Monoclinic In2Ga2AlP4As from first principles

This crystal was built from Ga4AlP4As (Cm; itself made from GaP by substitution) by replacing 50% of the Ga by In in an ordered pattern.

How was it computed?
We optimised the atoms and lattice with plane-wave r2SCAN in VASP, keeping the symmetry. We then ran the hybrid B3LYP (VASP) on the result.

Computing times, on virtual CPUs of a shared Intel Xeon server
Method | k-points | One run
r2SCAN (VASP) | 7×7×7 | not given
MS2 (GPAW) | 7×7×7 | 23 min on 8 CPUs
B3LYP (VASP) | 4×4×4 | not given
One run is the wall time to compute the 10-atom cell from scratch, at fixed geometry with those k-points, plus any analysis of its bands, orbitals and charges, which differs between methods.

The formation energy's elemental references include orthorhombic P.

Where are the atoms?
The crystal is monoclinic (Cm). Its primitive cell in JSON:
{"lattice_angstrom": [[0.0, -3.9989, 0.0], [-6.6507, 1.9994, -0.0074], [-1.8234, 1.9994, -8.5638]], "species": ["Al", "P", "P", "P", "P", "In", "In", "Ga", "Ga", "As"], "fractional": [[0.7963, 0.3934, 0.1992], [0.8112, 0.172, 0.4503], [0.6015, 0.5306, 0.6723], [0.3842, 0.945, 0.8234], [0.2083, 0.3613, 0.0552], [0.9962, 0.0086, 0.9837], [0.6089, 0.7999, 0.4179], [0.4011, 0.2079, 0.5943], [0.1995, 0.5919, 0.8071], [0.9929, 0.7393, 0.2465]]}

What is known of its stability?
At 0 K, the machine-learned potential PET-OMat-S+D3(BJ) finds no imaginary vibration in a supercell of 40 atoms. Its r2SCAN energy of mixing from Ga4AlP4As and In4AlP4As in the Cm structure is +16 meV/atom.

What does the calculation predict?
Property | Method and value
Band gap (eV) | r2SCAN gives 1.54, B3LYP gives 2.18
Formation energy (eV/atom) | r2SCAN gives −0.474
Volume per atom (Å³) | r2SCAN gives 22.77

In r2SCAN the gap is direct; the valence edge is mainly P p and As p; the conduction edge is mainly P s and Ga s. The machine-learned potential PET-OMat-S+D3(BJ) disagrees on the formation energy, giving −0.317 eV/atom. PBEsol in the program VASP disagrees on the formation energy, giving −0.324 eV/atom.